Hexagonal Mn4InO8 from first principles

The starting structure is that of ScMo3ZnO8 (P63mc), with Zn replaced by Mn, Sc replaced by In, and Mo replaced by Mn.

VASP relaxed the atoms and the lattice in PBE+U, with PBE PAW potentials (O, Mn_pv, In_d), a 520 eV cutoff, Gaussian smearing of 0.05 eV, U = 3.9 eV on Mn d and 5×5×3 k-points along the computed cell's own vectors. r2SCAN was run once at that geometry, with no U, from the same starting spins. The spins are collinear and spin–orbit coupling is left out, so no moment has an orbital part. An atom's moment is the part within a sphere round it, so the atoms' moments needn't add up to the cell's. In a test, such moments on V to Ni lay typically 0.2 to 0.4 μB from measured ordered moments. In a test, a search of spin orders like the one below ended with antiparallel spins for three in four known antiferromagnets, and with parallel ones for seven in eight ferromagnets.

Computing times, on virtual CPUs of a shared Intel Xeon server
Method | k-points | Work | Runs | Total CPU time
PBE+U (VASP) | 5×5×3 | 1 cell of 26 atoms, relaxed | 5 | 3.2 h
r2SCAN (VASP) | 5×5×3 | 1 cell of 26 atoms, fixed geometry | 1 | 51 min
A total includes any relaxation, mostly from another method's geometry, and further runs for band edges, spin states, other properties or references, whose cells and meshes can differ.

A machine-learned potential finds that the relaxed structure, once disturbed, distorts and gains about 12 meV per atom or more. In a metal, r2SCAN tends to overstate moments. The PBE+U formation energy is against the pure elements, each relaxed by the same method but with no U on Mn. It includes the fitted corrections of Wang et al. (2021) that the Materials Project uses: −0.687 eV for each O and −1.668 eV for each Mn. In a test on known compounds, such values lay typically 0.05 eV per atom from measured enthalpies, and over 0.18 in one case of ten. It doesn't show whether the crystal is stable against other compounds.

Net spin moment of the 26-atom cell: PBE+U gives 30.00 μB, r2SCAN gives 30.00 μB
Formation energy: PBE+U gives −1.913 eV/atom
Volume: PBE+U gives 11.74 Å³ per atom

In PBE+U the state given has parallel spins, and no gap or one of under 0.1 eV. Its spins started with sizes of 5 μB on Mn. The crystal was first relaxed from a start with parallel spins, and two other patterns of signs were then tried at that geometry. The first state is the one given. The nearest other had antiparallel spins that don't cancel, with a net moment of 10.00 μB for this cell, and lay 37 meV per atom of Mn above it. An order that wasn't tried may lie lower. The relaxation kept the symmetry of the atoms and their starting spins. Any distortions of under 0.02 Å were then averaged out.

The crystal is hexagonal, P63mc (No. 186), with a = 6.031 Å, c = 9.693 Å. These and the sites are of the conventional cell, and the computed one has 26 atoms.

Element | Site | Position | Spin moment in PBE+U (μB) | Spin moment in r2SCAN (μB)
O | 6c | 0.3160, 0.1580, 0.1501 | −0.07 | 0.02
O | 6c | 0.0390, 0.5195, 0.3647 | −0.09 | −0.03
O | 2a | 0, 0, 0.3519 | −0.16 | −0.02
O | 2b | 1/3, 2/3, 0.1396 | −0.10 | −0.02
Mn | 2b | 2/3, 1/3, 0.4256 | 4.53 | 4.39
Mn | 6c | 0.1641, 0.3282, 0.2489 | 3.58 | 3.36
In | 2b | 2/3, 1/3, 0.0351 | 0.03 | 0.04